Cd2Zn2Se3Te (C2)

The starting structure is a calculated one from the Open Quantum Materials Database.

Structure relaxed by HSE06 in the program VASP. Relaxed separately: r2SCAN (VASP) and the machine-learned potential PET-MAD-S 1.6.

Computing times, on virtual CPUs of a shared AMD EPYC server
Method | k-points | One run
HSE06 (VASP) | 3×3×3 | 5.5 min on 16 CPUs
r2SCAN (VASP) | 5×5×5 | 4.5 min on 2 CPUs
mBEEF (VASP) | 5×5×5 | 12 min on 1 CPU
r2SCAN+D3(BJ) (VASP) | 5×5×5 | 17 min on 1 CPU
B1WC (VASP) | 3×3×3 | 4.1 min on 8 CPUs
G0W0@r2SCAN (VASP) | 2×2×2 | 7.1 min on 16 CPUs
evGW0@r2SCAN (VASP) | 2×2×2 | 10 min on 16 CPUs
PET-MAD-S 1.6 | n/a | under 1 s on 1 CPU
One run is the wall time to compute the 8-atom cell from scratch, at fixed geometry with those k-points, plus any analysis of its bands, orbitals and charges, which differs between methods. Semilocal runs correct the energies, forces and stresses of HSE06 (VASP) for a coarse k-mesh, and a single run's time leaves them out.

Spin-orbit coupling is left out of the properties listed below, though the crystal holds Te. The HSE06 k-mesh is coarse, which can put its gap about 0.05 eV off.

The crystal is monoclinic (C2). Its primitive cell in POSCAR format:
Cd2Zn2Se3Te
1.0
3.0221 6.6737 0.0035
-3.0221 6.6737 0.0035
0 -2.6996 5.4154
Zn Se Cd Te
2 3 2 1
Direct
0.6089 0.6514 0.3921
0.3486 0.3911 0.6079
0.2637 0.7363 0.5
0.9877 0.5122 0.7245
0.4878 0.0123 0.2755
0.1295 0.128 0.8692
0.872 0.8705 0.1308
0.7128 0.2872 0

Band gap (eV): HSE06 gives 1.72, r2SCAN gives 1.27
Formation energy (eV/atom): HSE06 gives −0.742, r2SCAN gives −0.726, PET-MAD-S 1.6 gives −0.747
Volume per atom (Å³): HSE06 gives 27.31, r2SCAN gives 27.05, PET-MAD-S 1.6 gives 27.02
Bulk modulus (GPa): PET-MAD-S 1.6 gives 50
Harmonic-mean electron mass (m_e): HSE06 gives 0.114, r2SCAN gives 0.104

In HSE06 the gap is direct; the valence edge is mainly Se p and Te p; the conduction edge is mainly Se s, Cd s and Zn s. The self-consistent evGW0@r2SCAN in the program VASP gives a band gap of 1.82 eV. LDA in the program Quantum ESPRESSO disagrees on the band gap, giving 0.47 eV. PBEsol in the program VASP disagrees on the band gap, giving 0.71 eV.

At 0 K, PET-MAD-S 1.6 finds no imaginary vibration in a supercell of 64 atoms.